Relaxed structures: GaN

Biaxial strain was applied to GaN in the (0001) plane. Positive strain is tensile. The atoms and the rest of the lattice relaxed, so that the only stress is the imposed one.

GaN (P63mc), relaxed in revPBE+D3(BJ) (CP2K):
{"group": "P6_3mc", "cell": {"a": 3.199, "c": 5.209}, "sites": [["Ga", "2b", "1/3", "2/3", 0.999], ["N", "2b", "1/3", "2/3", 0.376]]}

GaN (P63mc), -2% biaxial strain in the (0001) plane, relaxed in PBEsol (VASP):
{"group": "P6_3mc", "cell": {"a": 3.118, "c": 5.234}, "sites": [["Ga", "2b", "1/3", "2/3", 0.0018], ["N", "2b", "1/3", "2/3", 0.3732]]}

GaN (P63mc), -2% biaxial strain in the (0001) plane, relaxed in r2SCAN (our DFT code):
{"group": "P6_3mc", "cell": {"a": 3.119, "c": 5.233}, "sites": [["Ga", "2b", "1/3", "2/3", 0.0017], ["N", "2b", "1/3", "2/3", 0.3733]]}

GaN (P63mc), -1% biaxial strain in the (0001) plane, relaxed in r2SCAN (our DFT code):
{"group": "P6_3mc", "cell": {"a": 3.151, "c": 5.208}, "sites": [["Ga", "2b", "1/3", "2/3", 0.0004], ["N", "2b", "1/3", "2/3", 0.3746]]}

GaN (P63mc), +1% biaxial strain in the (0001) plane, relaxed in r2SCAN (our DFT code):
{"group": "P6_3mc", "cell": {"a": 3.215, "c": 5.159}, "sites": [["Ga", "2b", "1/3", "2/3", 0.9979], ["N", "2b", "1/3", "2/3", 0.3771]]}

GaN (P63mc), +2% biaxial strain in the (0001) plane, relaxed in PBEsol (VASP):
{"group": "P6_3mc", "cell": {"a": 3.245, "c": 5.135}, "sites": [["Ga", "2b", "1/3", "2/3", 0.9968], ["N", "2b", "1/3", "2/3", 0.3782]]}

GaN (P63mc), +2% biaxial strain in the (0001) plane, relaxed in LDA (GPAW):
{"group": "P6_3mc", "cell": {"a": 3.259, "c": 5.138}, "sites": [["Ga", "2b", "1/3", "2/3", 0.9962], ["N", "2b", "1/3", "2/3", 0.3788]]}

GaN (P63mc), +2% biaxial strain in the (0001) plane, relaxed in r2SCAN (our DFT code):
{"group": "P6_3mc", "cell": {"a": 3.247, "c": 5.135}, "sites": [["Ga", "2b", "1/3", "2/3", 0.9968], ["N", "2b", "1/3", "2/3", 0.3782]]}

GaN (P63mc), +2% biaxial strain in the (0001) plane, relaxed in revPBE+D3(BJ) (CP2K):
{"group": "P6_3mc", "cell": {"a": 3.262, "c": 5.162}, "sites": [["Ga", "2b", "1/3", "2/3", 0.9966], ["N", "2b", "1/3", "2/3", 0.3784]]}

GaN (P63mc), +2% biaxial strain in the (0001) plane, other dimensions held, relaxed in PBEsol (VASP):
{"group": "P6_3mc", "cell": {"a": 3.245, "c": 5.184}, "sites": [["Ga", "2b", "1/3", "2/3", 0.9977], ["N", "2b", "1/3", "2/3", 0.3773]]}

GaN (P63mc), +2% biaxial strain in the (0001) plane, other dimensions held, relaxed in r2SCAN (our DFT code):
{"group": "P6_3mc", "cell": {"a": 3.247, "c": 5.185}, "sites": [["Ga", "2b", "1/3", "2/3", 0.9977], ["N", "2b", "1/3", "2/3", 0.3773]]}
